Crystal record: Ca2AlNbO6 (I4/m)

This crystal was derived from Sr2AlNbO6 (I4/m) by replacing Sr by Ca.

We optimised the atoms and lattice with plane-wave PBEsol in our DFT code, keeping the symmetry. We then ran the hybrid DD-r2SCANH+SOC (our DFT code) on the result. For comparison we relaxed it with the hybrid HSE06 (VASP).

Computing times, on virtual CPUs of a shared AMD EPYC server
Method | k-points | One run
PBEsol (our DFT code) | 6×6×6 | 12 s on 1 CPU
r2SCAN (our DFT code) | 6×6×6 | 25 s on 1 CPU
mTASK (VASP) | 6×6×6 | not given
DD-r2SCANH+SOC (our DFT code) | 4×4×4 | 3.2 min on 4 CPUs
HSE06 (VASP) | 3×3×3 | not given
One run is the wall time to compute the 10-atom cell from scratch, at fixed geometry with those k-points, plus any analysis of its bands, orbitals and charges, which differs between methods. One run of DD-r2SCANH+SOC (our DFT code) leaves out the run for its permittivity. Semilocal runs correct the energies, forces and stresses of HSE06 (VASP) for a coarse k-mesh, and a single run's time leaves them out.

A machine-learned potential finds that this structure, once disturbed, distorts and gains at least 18 meV per atom. DD-r2SCANH is a dielectric-dependent global hybrid on r2SCAN, whose share of exact exchange is 1/ε∞. By the cell's electronic permittivity in r2SCAN, 1/ε∞ is 23.5%. The HSE06 k-mesh is coarse, which can put its gap about 0.05 eV off.

{"space_group": "I4/m (No. 87)", "abc_angstrom": [5.345, 5.345, 7.711], "angles": [90, 90, 90], "sites": [["O", "4e", 0, 0, 0.2448], ["O", "8h", 0.1889, 0.3015, 0], ["Al", "2a", 0, 0, 0], ["Ca", "4d", 0, 0.5, 0.25], ["Nb", "2b", 0, 0, 0.5]]}

Ca has 8 O at 2.42 to 2.67 Å; Nb has 6 O at 1.97 Å; Al has 6 O at 1.89 to 1.90 Å.

At 0 K, PBEsol finds it unstable, with imaginary vibration at the zone centre (down to 106i cm⁻¹).

Property | Method and value
Band gap (eV) | PBEsol gives 3.44, HSE06 gives 4.96, DD-r2SCANH+SOC gives 5.88
Formation energy (eV/atom) | PBEsol gives −3.081, HSE06 gives −3.140
Volume per atom (Å³) | PBEsol gives 11.01, HSE06 gives 11.06
Mean static permittivity | PBEsol gives 30.8
Harmonic-mean electron mass (m_e) | HSE06 gives 1.225
Long-wavelength refractive index | PBEsol gives 2.16

In PBEsol the gap is nearly direct; the valence edge is mainly O p; the conduction edge is mainly Nb d.

A sample of this composition has been made, with a cell that fits P21/c (Barnes et al., 2006).